Crystal record: Sn2SiGeO8 (Pmma)

This crystal was derived from SnSiO4 (Imma; itself made from SnO2 by substitution) by making a 2 + 2 superlattice of Si and Ge (010) planes ({110} on the underlying tetragonal axes).

Structure relaxed by HSE06 in the program VASP. Also run on that structure: the hybrid DD-RSH-CAM (VASP). Relaxed separately: r2SCAN (VASP) and PBEsol (VASP).

Computing times, on virtual CPUs of a shared Intel Xeon server
Method | k-points | One run
HSE06 (VASP) | 4×2×1 | 6.2 min on 16 CPUs
PBEsol (VASP) | 7×3×2 | 3.5 min on 2 CPUs
r2SCAN (VASP) | 7×3×2 | 3.4 min on 4 CPUs
DD-RSH-CAM (VASP) | 4×2×1 | 6.8 min on 16 CPUs
HSE06+BSE (VASP) | 9×4×2 | 78 min on 16 CPUs
One run is the wall time to compute the 24-atom cell from scratch, at fixed geometry with those k-points, plus any analysis of its bands, orbitals and charges, which differs between methods. One run of DD-RSH-CAM (VASP) leaves out the run for its permittivity. Semilocal runs correct the energies, forces and stresses of HSE06 (VASP) for a coarse k-mesh, and a single run's time leaves them out. The time of a method with +BSE in its name includes its semilocal bands and screening, but not the run whose gap it borrows.

Optical values are for the mean permittivity over polarisations, from direct transitions, broadened by 0.1 eV or more, and lack excitons, local fields and phonons. They have a k-mesh of their own (16×6×4), which can leave them a few per cent off. For DD-RSH-CAM they come from the transitions of r2SCAN, all moved by the difference between the direct gaps, which can jump by a few tenths of an eV where that gap changes its k-point or its bands. For HSE06 they come from its own bands, often on a coarser mesh. The onset of absorption is not the band gap. In tests on known crystals, it was typically 23% too low in PBEsol and 8% too low in r2SCAN, but 9% too high with the hybrid HSE06. In tests on transparent crystals, the index at 589 nm was typically 11% too high in PBEsol and 6% too high in r2SCAN, and 3 or 4% off with the hybrid HSE06. In tests on known crystals, the index and extinction at 193 nm were typically 0.1 off, and at times 0.6. A method whose gap is too narrow can find absorption in a crystal that is really transparent at that wavelength. DD-RSH-CAM is a range-separated dielectric-dependent hybrid on PBE, with full exact exchange at short range and a share 1/ε∞ at long range. Its range is here the published mean, and isn't fitted. By the cell's electronic permittivity in PBEsol, 1/ε∞ is 23.6%. The HSE06 k-mesh is coarse, which can put its gap about 0.1 eV off.

Property | HSE06 | r2SCAN | DD-RSH-CAM | PBEsol
Band gap (eV) | 3.58 | 2.30 | 4.99 | 1.44
Formation energy (eV/atom) | −1.896 | −2.039 | n/a | −1.942
Volume per atom (Å³) | 10.22 | 10.30 | n/a | 10.37
Onset of strong absorption (10 per μm), in eV | 5.82 | 4.78 | 6.81 | 4.02
Reflectance at 589 nm (%) | 8.9 | 10.8 | 8.1 | 14.0
Refractive index at 589 nm | 1.85 | 1.98 | 1.79 | 2.20
Extinction coefficient at 193 nm | 0.22 | 0.34 | 0.12 | 0.62

In HSE06 the gap is direct in this ordered cell; the valence edge is mainly O p; the conduction edge is mainly Sn s, O s and Ge s. Excitons were added by the Bethe-Salpeter equation (HSE06+BSE, in VASP), on r2SCAN bands moved rigidly to the gap of HSE06. The equation's k-mesh and limited bands can put its refractive index 5% off, or 10% near the absorption edge. HSE06's gap is often 1 to 3 eV too narrow in a wide-gap crystal, and about 1 eV in a thin film, which puts the excitons too low by as much, and an index up to 15% too high. In HSE06+BSE, the mean refractive index at 589 nm is 1.96.

Orthorhombic, Pmma (No. 51), with a = 6.331 Å, b = 2.988 Å, c = 12.961 Å
O 4j (0.041, 1/2, 0.1266), 4j (0.031, 1/2, 0.6235), 2e (3/4, 0, 0.0327), 2e (1/4, 0, 0.4635), 2e (1/4, 0, 0.2886), 2e (3/4, 0, 0.2186)
Ge 2f (3/4, 1/2, 0.1252)
Si 2f (1/4, 1/2, 0.3757)
Sn 2e (1/4, 0, 0.1282), 2e (1/4, 0, 0.6223)

Si has 6 O at 1.78 to 1.88 Å; Sn has 6 O at 2.00 to 2.09 Å; Ge has 6 O at 1.84 to 1.92 Å.